Relaxed structures: Pb3SnS4

The Sn and Pb atoms of Pb3SnS4 were arranged in different patterns on the sites that they share. All patterns used one cell of 16 atoms with 8 of these sites, and the atoms and the lattice relaxed.

Pb3SnS4 (P-1), C2/m order with 42% unlike pairs, relaxed in HSE06 (VASP):
{"group": "P-1", "cell": {"a": 4.193, "b": 7.262, "c": 7.264, "alpha": 99.61, "beta": 90.01, "gamma": 106.77}, "sites": [["Pb", "1d", 0.5, 0, 0], ["Pb", "2i", 0.2493, 0.4986, 0.2512], ["S", "2i", 0.1241, 0.2481, 0.8694], ["S", "2i", 0.378, 0.756, 0.6208], ["Sn", "1b", 0, 0, 0.5]]}

Pb3SnS4 (P-1), C2/m order with 42% unlike pairs, relaxed in PBEsol (VASP):
{"group": "P-1", "cell": {"a": 4.141, "b": 7.175, "c": 7.177, "alpha": 80.39, "beta": 90.0, "gamma": 73.24}, "sites": [["Pb", "1d", 0.5, 0, 0], ["Pb", "2i", 0.248, 0.504, 0.2503], ["S", "2i", 0.1241, 0.7519, 0.8683], ["S", "2i", 0.3786, 0.2429, 0.6199], ["Sn", "1b", 0, 0, 0.5]]}

Pb3SnS4 (P-1), C2/m order with 42% unlike pairs, relaxed in r2SCAN (VASP):
{"group": "P-1", "cell": {"a": 4.197, "b": 7.269, "c": 7.272, "alpha": 99.61, "beta": 90.0, "gamma": 106.77}, "sites": [["Pb", "1d", 0.5, 0, 0], ["Pb", "2i", 0.249, 0.498, 0.251], ["S", "2i", 0.1241, 0.2481, 0.8691], ["S", "2i", 0.3783, 0.7565, 0.6205], ["Sn", "1b", 0, 0, 0.5]]}

Pb3SnS4 (P-1), C2/m order with 42% unlike pairs, relaxed in SOGGA (VASP):
{"group": "P-1", "cell": {"a": 4.119, "b": 7.138, "c": 7.14, "alpha": 80.38, "beta": 90.0, "gamma": 73.25}, "sites": [["Pb", "1d", 0.5, 0, 0], ["Pb", "2i", 0.2476, 0.5047, 0.2502], ["S", "2i", 0.1241, 0.752, 0.8677], ["S", "2i", 0.3789, 0.2424, 0.6195], ["Sn", "1b", 0, 0, 0.5]]}

Pb3SnS4 (C2/m), C2/m order with 46% unlike pairs, relaxed in HSE06 (VASP):
{"group": "C2/m", "cell": {"a": 14.529, "b": 8.389, "c": 7.262, "beta": 109.49}, "sites": [["Pb", "4i", 0.1259, 0, 0.2503], ["Pb", "8j", 0.1251, 0.2512, 0.7493], ["S", "2c", 0, 0, 0.5], ["S", "2d", 0, 0.5, 0.5], ["S", "4f", 0.25, 0.25, 0.5], ["S", "4g", 0, 0.2588, 0], ["S", "4i", 0.2478, 0.5, 0.0038], ["Sn", "4i", 0.1239, 0.5, 0.248]]}

Pb3SnS4 (C2/m), C2/m order with 46% unlike pairs, relaxed in PBEsol (VASP):
{"group": "C2/m", "cell": {"a": 14.36, "b": 8.295, "c": 7.179, "beta": 109.47}, "sites": [["Pb", "4i", 0.125, 0, 0.2472], ["Pb", "8j", 0.125, 0.2508, 0.7496], ["S", "2c", 0, 0, 0.5], ["S", "2d", 0, 0.5, 0.5], ["S", "4f", 0.25, 0.25, 0.5], ["S", "4g", 0, 0.2595, 0], ["S", "4i", 0.2476, 0.5, 0.0054], ["Sn", "4i", 0.1249, 0.5, 0.2518]]}

Pb3SnS4 (C2/m), C2/m order with 46% unlike pairs, relaxed in r2SCAN (VASP):
{"group": "C2/m", "cell": {"a": 14.544, "b": 8.401, "c": 7.27, "beta": 109.48}, "sites": [["Pb", "4i", 0.1257, 0, 0.2497], ["Pb", "8j", 0.1251, 0.2512, 0.7492], ["S", "2c", 0, 0, 0.5], ["S", "2d", 0, 0.5, 0.5], ["S", "4f", 0.25, 0.25, 0.5], ["S", "4g", 0, 0.2591, 0], ["S", "4i", 0.2477, 0.5, 0.0042], ["Sn", "4i", 0.124, 0.5, 0.2485]]}

Pb3SnS4 (C2/m), C2/m order with 46% unlike pairs, relaxed in SOGGA (VASP):
{"group": "C2/m", "cell": {"a": 14.281, "b": 8.254, "c": 7.141, "beta": 109.49}, "sites": [["Pb", "4i", 0.1248, 0, 0.2464], ["Pb", "8j", 0.125, 0.2508, 0.7497], ["S", "2c", 0, 0, 0.5], ["S", "2d", 0, 0.5, 0.5], ["S", "4f", 0.25, 0.25, 0.5], ["S", "4g", 0, 0.2602, 0], ["S", "4i", 0.2474, 0.5, 0.0059], ["Sn", "4i", 0.1251, 0.5, 0.2527]]}

Pb3SnS4 (Cmmm), relaxed in HSE06 (VASP):
{"group": "Cmmm", "cell": {"a": 8.388, "b": 11.861, "c": 4.192}, "sites": [["Pb", "2c", 0, 0.5, 0.5], ["Pb", "4e", 0.25, 0.25, 0], ["S", "4g", 0.2448, 0, 0], ["S", "4j", 0, 0.2474, 0.5], ["Sn", "2d", 0, 0, 0.5]]}

Pb3SnS4 (started in Cmmm), relaxed in SOGGA (VASP):
{"group": "P2/m", "cell": {"a": 7.142, "b": 4.122, "c": 7.146, "beta": 109.42}, "sites": [["Pb", "1c", 0, 0, 0.5], ["Pb", "1d", 0.5, 0, 0], ["Pb", "1h", 0.5, 0.5, 0.5], ["S", "2m", 0.2437, 0, 0.2437], ["S", "2n", 0.2467, 0.5, 0.7533], ["Sn", "1b", 0, 0.5, 0]]}

Pb3SnS4 (C2/c), relaxed in HSE06 (VASP):
{"group": "C2/c", "cell": {"a": 14.527, "b": 8.385, "c": 7.26, "beta": 109.48}, "sites": [["Pb", "4e", 0, 0.125, 0.25], ["Pb", "8f", 0.25, 0.3754, 0.2509], ["S", "8f", 0.1218, 0.3804, 0.5002], ["S", "8f", 0.1243, 0.1276, 0.9971], ["Sn", "4e", 0, 0.3778, 0.75]]}

Pb3SnS4 (C2/c), relaxed in PBEsol (VASP):
{"group": "C2/c", "cell": {"a": 14.353, "b": 8.286, "c": 7.173, "beta": 109.46}, "sites": [["Pb", "4e", 0, 0.1256, 0.25], ["Pb", "8f", 0.2496, 0.125, 0.7462], ["S", "8f", 0.1216, 0.3798, 0.5011], ["S", "8f", 0.1239, 0.1297, 0.9958], ["Sn", "4e", 0, 0.376, 0.75]]}

Pb3SnS4 (C2/c), relaxed in r2SCAN (VASP):
{"group": "C2/c", "cell": {"a": 14.542, "b": 8.397, "c": 7.268, "beta": 109.47}, "sites": [["Pb", "4e", 0, 0.1257, 0.25], ["Pb", "8f", 0.25, 0.125, 0.7483], ["S", "8f", 0.1218, 0.3798, 0.5006], ["S", "8f", 0.124, 0.1287, 0.9965], ["Sn", "4e", 0, 0.3768, 0.75]]}

Pb3SnS4 (C2/c), relaxed in SOGGA (VASP):
{"group": "C2/c", "cell": {"a": 14.277, "b": 8.242, "c": 7.136, "beta": 109.46}, "sites": [["Pb", "4e", 0, 0.1256, 0.25], ["Pb", "8f", 0.2494, 0.1249, 0.7454], ["S", "8f", 0.1214, 0.3802, 0.5012], ["S", "8f", 0.1238, 0.1302, 0.9955], ["Sn", "4e", 0, 0.376, 0.75]]}
